Crystal record: La2YTl3S3TeSe2 (P1)

La2YTl3S3TeSe2 was modelled from LaTlSSe (R3m) by replacing 33.3% of the Se by Te in an ordered pattern, then replacing 33.3% of the La by Y in an ordered pattern.

How was it computed?
Structure relaxed by r2SCAN in our DFT code. Relaxed separately: the hybrid HSE06 (VASP) and PBEsol (our DFT code).

Computing times, on virtual CPUs of a shared AMD EPYC server
Method | k-points | One run
r2SCAN (our DFT code) | 4×4×4 | 2.9 min on 1 CPU
PBEsol (our DFT code) | 4×4×4 | 1.8 min on 1 CPU
r2SCAN (our DFT code, second run) | 4×4×4 | 72 s on 2 CPUs
TM (VASP) | 4×4×4 | not given
r2SCAN0 (our DFT code) | 2×2×2 | 2.3 min on 1 CPU
HSE06 (VASP) | 2×2×2 | not given
One run is the wall time to compute the 12-atom cell from scratch, at fixed geometry with those k-points, plus any analysis of its bands, orbitals and charges, which differs between methods. Semilocal runs correct the energies, forces and stresses of r2SCAN0 (our DFT code) and HSE06 (VASP) for a coarse k-mesh, and a single run's time leaves them out.

Spin-orbit coupling is left out of the properties listed below, though the crystal holds Te and Tl. The formation energy's elemental references include the S8 molecule. The HSE06 k-mesh is coarse, which can put its gap about 0.05 eV off.

What does the calculation predict?
Method | Band gap (eV) | Formation energy (eV/atom) | Volume per atom (Å³) | Mean static permittivity
r2SCAN | 1.89 | −1.643 | 30.87 | 21.6
HSE06 | 2.23 | −1.580 | 30.94 | n/a
PBEsol | 1.34 | −1.388 | 29.32 | 22.0

In r2SCAN the gap is indirect. r2SCAN0 typically makes a semiconductor's gap 0.7 eV too wide. The hybrid r2SCAN0 in our DFT code disagrees on the band gap, giving 3.07 eV.

What is known of its stability?
At 0 K, r2SCAN finds no imaginary vibration at the zone centre. Its r2SCAN energy of mixing from La3Tl3S3TeSe2 and Y3Tl3S3TeSe2 in the Cm structure is +4 meV/atom.

Where are the atoms?
Triclinic, P1 (No. 1), with a = 7.454 Å, b = 7.455 Å, c = 8.090 Å, α = 71.9°, β = 81.2°, γ = 60.1°
S (0.990, 0.780, 0.693), (0.660, 0.420, 0.693), (0.352, 0.103, 0.691)
Te (0.340, 0.573, 0.257)
Se (0.990, 0.237, 0.294), (0.668, 0.911, 0.291)
Y (0.675, 0.156, 0.510)
La (0.333, 0.833, 0.517), (0.993, 0.493, 0.519)
Tl (0.978, 0.020, 0.007), (0.688, 0.672, 0.005), (0.332, 0.312, 0.998)